Relaxed structures: CeNi2GaAs

One point defect at a time was put into CeNi2GaAs: Ni vacancy; Ni-on-Ga antisite; Ce vacancy. The perfect cell has 25 atoms. Its lattice was held, and the atoms relaxed.

A neutral Ce vacancy in CeNi2GaAs (I4mm), 25-atom cell, spin-polarized, relaxed in PBEsol:
{"group": "I4", "cell": {"a": 9.094, "c": 9.697}, "sites": [["As", "2a", 0, 0, 0.3851], ["As", "8c", 0.0962, 0.2977, 0.8639], ["Ce", "8c", 0.0959, 0.3004, 0.5004], ["Ga", "2a", 0, 0, 0.6521], ["Ga", "8c", 0.0881, 0.2841, 0.1229], ["Ni", "4b", 0, 0.5, 0.2419], ["Ni", "8c", 0.1037, 0.8041, 0.2621], ["Ni", "8c", 0.1107, 0.7819, 0.7461]]}
